Crystal record: RbLi2Sb (R-3m)

The starting structure is a calculated one from the Alexandria database (agm001955334).

How was it computed?
We optimised the atoms and lattice with plane-wave PBEsol in VASP, keeping the symmetry. We then ran the hybrid HSE06 (VASP) on the result.

Computing times, on virtual CPUs of a shared AMD EPYC server
Method | k-points | One run
PBEsol (VASP) | 7×7×7 | 40 s on 1 CPU
r2SCAN (VASP) | 7×7×7 | 3.5 min on 1 CPU
MN15-L (VASP) | 7×7×7 | 24 min on 1 CPU
sX-LDA (VASP) | 4×4×4 | 6.8 min on 2 CPUs
HSE06 (VASP) | 4×4×4 | 3.3 min on 2 CPUs
RPA@r2SCAN (VASP) | n/a | 46 min on 16 CPUs
One run is the wall time to compute the 4-atom cell from scratch, at fixed geometry with those k-points, plus any analysis of its bands, orbitals and charges, which differs between methods. Semilocal runs correct the energies, forces and stresses of HSE06 (VASP) for a coarse k-mesh, and a single run's time leaves them out. The RPA's time for a cell covers about twenty starts of its program, on the primitive cell and several k-meshes, which count as one run.

Spin-orbit coupling is left out of the properties listed below, though the crystal holds Sb. For the thermal conductivity, force constants were fitted to randomly displaced supercells, with k-meshes of their own, for the phonons' Boltzmann equation with three-phonon, four-phonon and isotope scattering. The crystal is perfect, ordered and at its 0 K volume, and conduction and scattering by electrons are left out. With PBEsol, half of about 90 measured crystals came within a fifth and nine in ten within a factor of 1.7, not counting the softest and most anharmonic, for which no value is given. Heat that tunnels between modes is added, by Wigner's formula. A random alloy can conduct several times less than an ordered one, and tens of times less if its masses differ widely. A learned potential lacks long-range dipole forces, and is typically 10 to 25% from DFT. The HSE06 k-mesh is coarse, which can put its gap about 0.05 eV off.

Where are the atoms?
The crystal is trigonal (R-3m). Its primitive cell in JSON:
{"lattice_angstrom": [[2.3763, 4.1158, 0.0], [-2.3763, 4.1158, 0.0], [0.0, -2.7439, 5.9762]], "species": ["Li", "Li", "Rb", "Sb"], "fractional": [[0.1863, 0.1863, 0.559], [0.8137, 0.8137, 0.441], [0.0, 0.0, 0.0], [0.5, 0.5, 0.5]]}

What does the calculation predict?
Method | Band gap (eV) | Formation energy (eV/atom) | Volume per atom (Å³) | Mean lattice thermal conductivity at 300 K (W/(m K))
PBEsol | 0.53 | −0.560 | 29.22 | 1.36
HSE06 | 1.15 | n/a | n/a | n/a

In PBEsol the gap is direct; the valence edge is mainly Sb p; the conduction edge is mainly Sb s and Rb s. In GPAW, PBEsol gives a mean lattice thermal conductivity at 300 K of 1.25 W/(m K). PBEsol+D3(BJ) in the program GPAW disagrees on the volume per atom, giving 26.92 Å³. r2SCAN in the program VASP disagrees on the formation energy, giving −0.701 eV/atom.

What is known of its stability?
At 0 K, PBEsol finds no imaginary vibration at the zone centre. The RPA's numerical error is about 5 meV per atom in a crystal with a clear gap and 15 in one without, or at times three times that, so it doesn't resolve smaller differences. In RPA@r2SCAN (VASP), at the PBEsol geometry and so with some strain energy, this crystal's formation energy from the elements is −0.690 eV/atom.